Relaxed structures: Hf3Zr2Sn

In Hf3Zr2Sn, one Zr atom in 8 (site 3 of 3) was replaced by Na, Sc or Y. All runs used one cell of 24 atoms, in which the atoms and the lattice relaxed.

Na substituting for Zr (site 3 of 3) in Hf3Zr2Sn (Pmm2), 1 in 8, relaxed in PBEsol:
{"group": "Amm2", "cell": {"a": 15.206, "b": 6.328, "c": 10.803}, "sites": [["Hf", "2b", 0.5, 0, 0.3285], ["Hf", "2b", 0.5, 0, 0.8303], ["Hf", "4c", 0.1629, 0, 0.8278], ["Hf", "4c", 0.1638, 0, 0.333], ["Hf", "4e", 0.5, 0.2497, 0.0777], ["Hf", "8f", 0.1698, 0.2461, 0.582], ["Na", "2a", 0, 0, 0.0016], ["Sn", "4c", 0.3342, 0, 0.0021], ["Sn", "4c", 0.3357, 0, 0.5015], ["Zr", "2a", 0, 0, 0.5025], ["Zr", "4d", 0, 0.2398, 0.2513], ["Zr", "8f", 0.3328, 0.249, 0.7555]]}

Sc substituting for Zr (site 3 of 3) in Hf3Zr2Sn (Pmm2), 1 in 8, relaxed in PBEsol:
{"group": "Amm2", "cell": {"a": 15.159, "b": 6.349, "c": 10.801}, "sites": [["Hf", "2b", 0.5, 0, 0.3273], ["Hf", "2b", 0.5, 0, 0.8276], ["Hf", "4c", 0.1626, 0, 0.8308], ["Hf", "4c", 0.1632, 0, 0.3324], ["Hf", "4e", 0.5, 0.2494, 0.076], ["Hf", "8f", 0.1684, 0.2498, 0.5804], ["Sc", "2a", 0, 0, 0.0058], ["Sn", "4c", 0.3349, 0, 0.0016], ["Sn", "4c", 0.3354, 0, 0.5019], ["Zr", "2a", 0, 0, 0.5067], ["Zr", "4d", 0, 0.2477, 0.2505], ["Zr", "8f", 0.332, 0.2499, 0.2562]]}

Y substituting for Zr (site 3 of 3) in Hf3Zr2Sn (Pmm2), 1 in 8, relaxed in PBEsol:
{"group": "Amm2", "cell": {"a": 15.225, "b": 6.362, "c": 10.847}, "sites": [["Hf", "2b", 0.5, 0, 0.3273], ["Hf", "2b", 0.5, 0, 0.828], ["Hf", "4c", 0.1628, 0, 0.3332], ["Hf", "4c", 0.1657, 0, 0.8299], ["Hf", "4e", 0.5, 0.2496, 0.0764], ["Hf", "8f", 0.1714, 0.2463, 0.5825], ["Sn", "4c", 0.3361, 0, 0.0011], ["Sn", "4c", 0.3365, 0, 0.5002], ["Y", "2a", 0, 0, 0.0052], ["Zr", "2a", 0, 0, 0.5085], ["Zr", "4d", 0, 0.2474, 0.7494], ["Zr", "8f", 0.3329, 0.2494, 0.7552]]}
